Relaxed structures: TaNb3B4

In TaNb3B4, a fraction x of the B atoms was replaced by C. Every composition used one cell of 8 atoms with 4 of these sites, and the atoms and the lattice relaxed.

TaNb3B4 (Cm), relaxed in N12 (VASP):
{"group": "Cm", "cell": {"a": 6.557, "b": 6.298, "c": 4.673, "beta": 110.53}, "sites": [["B", "2a", 0.0954, 0, 0.8819], ["B", "2a", 0.096, 0.5, 0.8839], ["B", "4b", 0.1543, 0.25, 0.1172], ["Nb", "2a", 0.4479, 0, 0.2926], ["Nb", "4b", 0.3021, 0.25, 0.7078], ["Ta", "2a", 0.4478, 0.5, 0.2916]]}

TaNb3C4 (I4/mmm), relaxed in PBEsol (our DFT code):
{"group": "I4/mmm", "cell": {"a": 4.443, "c": 8.913}, "sites": [["C", "4c", 0, 0.5, 0], ["C", "4e", 0, 0, 0.2484], ["Nb", "2b", 0, 0, 0.5], ["Nb", "4d", 0, 0.5, 0.25], ["Ta", "2a", 0, 0, 0]]}

TaNb3C4 (I4/mmm), relaxed in N12 (VASP):
{"group": "I4/mmm", "cell": {"a": 4.414, "c": 8.851}, "sites": [["C", "4c", 0, 0.5, 0], ["C", "4e", 0, 0, 0.2515], ["Nb", "2a", 0, 0, 0], ["Nb", "4d", 0, 0.5, 0.25], ["Ta", "2b", 0, 0, 0.5]]}

TaNb3C4 (I4/mmm), relaxed in HSE06 (our DFT code):
{"group": "I4/mmm", "cell": {"a": 4.456, "c": 8.886}, "sites": [["C", "4c", 0, 0.5, 0], ["C", "4e", 0, 0, 0.2486], ["Nb", "2b", 0, 0, 0.5], ["Nb", "4d", 0, 0.5, 0.25], ["Ta", "2a", 0, 0, 0]]}
